Cu3Al2GaTe6 (P31m)

Cu3Al2GaTe6 was modelled from CuGaTe2 (P3m1) by replacing 66.7% of the Ga by Al in an ordered pattern.

r2SCAN: meta-GGA DFT (our DFT code), gave the structure
PBEsol: plane-wave DFT (our DFT code), relaxed for itself
PET-OMat-S: machine-learned potential, relaxed for itself

Computing times, on virtual CPUs of a shared AMD EPYC server
Method | k-points | One run
r2SCAN (our DFT code) | 5×5×5 | 1.8 min on 1 CPU
PBEsol (our DFT code) | 5×5×5 | 75 s on 1 CPU
HSE06 (VASP) | 3×3×3 | not given
PET-OMat-S | n/a | under 1 s on 1 CPU
One run is the wall time to compute the 12-atom cell from scratch, at fixed geometry with those k-points, plus any analysis of its bands, orbitals and charges, which differs between methods.

The density of states is a broadened average over interpolated bands, and can be 20% or more from the value at the Fermi level itself.

The crystal is trigonal (P31m). Its primitive cell in extended XYZ format, in Å:
12
Lattice="0 0 -7.0187 6.3929 3.691 0 6.3929 -3.691 0" pbc="T T T"
Cu 6.393 3.69 -0.006
Cu 4.261 0.001 -0.006
Cu 8.525 0.001 -0.006
Ga 6.393 -1.23 -3.872
Al 4.262 2.461 -3.824
Al 2.131 -1.23 -3.824
Te 6.393 3.676 -2.657
Te 4.249 0.008 -2.657
Te 8.537 0.008 -2.657
Te 6.393 -1.23 -6.434
Te 4.262 2.461 -6.372
Te 2.131 -1.23 -6.372

At 0 K, PBEsol finds no imaginary vibration at the zone centre.

Formation energy (eV/atom): r2SCAN gives −0.316, PBEsol gives −0.199, PET-OMat-S gives −0.264
Volume per atom (Å³): r2SCAN gives 27.60, PBEsol gives 26.96, PET-OMat-S gives 28.29
Bulk modulus (GPa): r2SCAN gives 51, PBEsol gives 54, PET-OMat-S gives 46
Density of states within 0.4 eV of E_F (states/eV per atom): r2SCAN gives 0.19, PBEsol gives 0.23
Shear modulus (GPa): r2SCAN gives 22, PBEsol gives 19, PET-OMat-S gives 18
Debye temperature from elasticity (K): r2SCAN gives 221, PBEsol gives 205, PET-OMat-S gives 204

It has no band gap in r2SCAN.